Crystal record: HfSn2S2Se4 (Cm)

HfSn2S2Se4 was built from Sn3S2Se4 (Cm; itself made from SnSe2 by substitution) by replacing 33.3% of the Sn by Hf in an ordered pattern.

Method
r2SCAN+D3(BJ): meta-GGA DFT (VASP), gave the structure
HSE06@PBE: hybrid DFT (GPAW), at the r2SCAN+D3(BJ) geometry

Computing times, on virtual CPUs of a shared server
Method | k-points | One run
r2SCAN+D3(BJ) (VASP) | 7×7×3 | not given
r2SCAN+D3(BJ) (GPAW) | 7×7×3 | 9.7 min on 8 CPUs
r2SCAN+rVV10 (VASP) | 7×7×3 | not given
HSE06@PBE (GPAW) | 4×4×2 | 8 min on 4 CPUs
One run is the wall time to compute the 9-atom cell from scratch, at fixed geometry with those k-points, plus any analysis of its bands, orbitals and charges, which differs between methods.

The HSE06@PBE k-mesh misses a band edge, which was reached by a step of 0.10 eV along the r2SCAN+D3(BJ) bands. The formation energy's elemental references include the S8 molecule. In r2SCAN+D3(BJ), the conduction edge lies off the points of symmetry and was only roughly located, which at times puts the electron mass 10% or more off.

Structure
{"space_group": "Cm (No. 8)", "abc_angstrom": [14.012, 3.747, 8.93], "angles": [90, 105.46, 90], "sites": [["S", "2a", 0.1918, 0, 0.1452], ["S", "2a", 0.8538, 0, 0.4758], ["Se", "2a", 0.8095, 0, 0.8681], ["Se", "2a", 0.4703, 0, 0.1874], ["Se", "2a", 0.1352, 0, 0.5272], ["Se", "2a", 0.532, 0, 0.7994], ["Hf", "2a", 0.0088, 0, 0.999], ["Sn", "2a", 0.6666, 0, 0.3322], ["Sn", "2a", 0.332, 0, 0.6658]]}

Properties
Property | Method and value
Band gap (eV) | r2SCAN+D3(BJ) gives 0.62, HSE06@PBE gives 1.04
Formation energy (eV/atom) | r2SCAN+D3(BJ) gives −0.826
Volume per atom (Å³) | r2SCAN+D3(BJ) gives 25.10
Harmonic-mean electron mass (m_e) | r2SCAN+D3(BJ) gives 0.983

In r2SCAN+D3(BJ) the gap is indirect; the valence edge is mainly Se p; the conduction edge is mainly Sn s and Hf d. Local-orbital AM05 in the program SIESTA disagrees on the band gap, giving 0.27 eV. PBE+rVV10L in the program VASP disagrees on the band gap, giving 0.30 eV.

Stability
At 0 K, the machine-learned potential SevenNet-l3i5+D3(BJ) finds no imaginary vibration in a supercell of 72 atoms. Its r2SCAN+D3(BJ) energy of mixing from Sn3S2Se4 and Hf3S2Se4 in the Cm structure is +50 meV/atom.